Relaxed structures: Al2Cu

Films of Al2Cu with (110) faces were cut to different thicknesses. Each has the bulk's composition, and bare surfaces. Indices refer to the conventional cell of the ordered crystal (Pmmm). On the cubic axes of the simpler crystal in which Al and Cu aren't told apart, (110) is of the type {111}. The in-plane lattice was held at the bulk's, and all atoms relaxed.

The (110) surface of Al2Cu (Pmmm), 4.3 Å film, relaxed in PBEsol (VASP):
12
Lattice="8.92 0 0 0 4.4957 0 0 0 15.1673" pbc="T T F"
Al 0 0.692 6.38
Al 1.663 2.952 6.436
Al 7.257 2.952 6.436
Cu 3.07 0.682 6.546
Cu 5.85 0.682 6.546
Al 4.46 2.963 6.454
Cu 3.07 3.601 8.621
Cu 5.85 3.601 8.621
Al 1.663 1.332 8.732
Al 4.46 1.32 8.713
Al 7.257 1.332 8.732
Al 0 3.591 8.788

The (110) surface of Al2Cu (Pmmm), 6.5 Å film, relaxed in PBEsol (VASP):
18
Lattice="8.92 0 0 0 4.4957 0 0 0 17.3347" pbc="T T F"
Al 0 0.715 6.436
Al 4.46 2.949 6.409
Al 1.693 2.98 6.463
Al 7.227 2.98 6.463
Cu 3.089 0.673 6.577
Cu 5.831 0.673 6.577
Al 1.659 1.357 8.667
Al 4.46 1.357 8.667
Al 7.261 1.357 8.667
Al 0 3.605 8.667
Cu 3.1 3.605 8.667
Cu 5.82 3.605 8.667
Cu 3.089 2.041 10.758
Cu 5.831 2.041 10.758
Al 0 1.999 10.899
Al 1.693 4.23 10.871
Al 7.227 4.23 10.871
Al 4.46 4.261 10.926

The (110) surface of Al2Cu (Pmmm), 8.7 Å film, relaxed in PBEsol (VASP):
24
Lattice="8.92 0 0 0 4.4957 0 0 0 19.502" pbc="T T F"
Al 0 0.737 6.448
Al 4.46 2.941 6.397
Al 1.721 2.979 6.459
Al 7.199 2.979 6.459
Cu 3.109 0.657 6.599
Cu 5.811 0.657 6.599
Al 1.679 1.368 8.672
Al 4.46 1.376 8.657
Al 7.241 1.368 8.672
Al 0 3.604 8.657
Cu 3.1 3.6 8.705
Cu 5.82 3.6 8.705
Al 0 2.037 10.845
Cu 3.1 2.041 10.797
Cu 5.82 2.041 10.797
Al 1.679 4.273 10.83
Al 4.46 4.265 10.845
Al 7.241 4.273 10.83
Cu 3.109 0.488 12.903
Cu 5.811 0.488 12.903
Al 1.721 2.662 13.043
Al 7.199 2.662 13.043
Al 0 0.408 13.054
Al 4.46 2.7 13.105
